V4RhPt (F-43m)

This crystal was derived from Cr4RhPt (F-43m) by replacing Cr by V.

How was it computed?
We optimised the atoms and lattice with plane-wave r2SCAN in VASP, keeping the symmetry. We then ran RPA@r2SCAN (VASP) on the result. For comparison we relaxed it with PBEsol (VASP) and the machine-learned potential PET-OMat-S.

Computing times, on virtual CPUs of a shared Intel Xeon server
Method | k-points | One run
r2SCAN (VASP) | 9×9×9 | 2.2 min on 1 CPU
PBEsol (VASP) | 9×9×9 | 55 s on 1 CPU
SCAN (VASP) | 9×9×9 | 4.6 min on 1 CPU
TM (VASP) | 9×9×9 | 2.6 min on 1 CPU
RPA@r2SCAN (VASP) | n/a | 70 min on 16 CPUs
PET-OMat-S | n/a | under 1 s on 1 CPU
One run is the wall time to compute the 6-atom cell from scratch, at fixed geometry with those k-points, plus any analysis of its bands, orbitals and charges, which differs between methods. The RPA's time for a cell covers about twenty starts of its program, on the primitive cell and several k-meshes, which count as one run.

The RPA's numerical error is about 5 meV per atom in a crystal with a clear gap and 15 in one without, or at times three times that, so it doesn't resolve smaller differences. The density of states is a broadened average over interpolated bands, and can be 20% or more from the value at the Fermi level itself.

What does the calculation predict?
Property | Method and value
Formation energy (eV/atom) | r2SCAN gives −0.305, PBEsol gives −0.283, RPA@r2SCAN gives −0.253, PET-OMat-S gives −0.258
Volume per atom (Å³) | r2SCAN gives 13.36, PBEsol gives 13.08, PET-OMat-S gives 13.60
Bulk modulus (GPa) | PET-OMat-S gives 190
Density of states at E_F (states/eV per atom) | r2SCAN gives 0.83, PBEsol gives 0.92

It has no band gap in r2SCAN, and the states at the Fermi level are mainly V d.

What is known of its stability?
At 0 K, PET-OMat-S finds no imaginary vibration in a supercell of 48 atoms.

Where are the atoms?
The crystal is cubic (F-43m). Its primitive cell in POSCAR format:
V4RhPt
1.0
0 3.4221 3.4221
3.4221 0 3.4221
3.4221 3.4221 0
V Rh Pt
4 1 1
Direct
0.3746 0.8762 0.3746
0.3746 0.3746 0.8762
0.3746 0.3746 0.3746
0.8762 0.3746 0.3746
0 0 0
0.75 0.75 0.75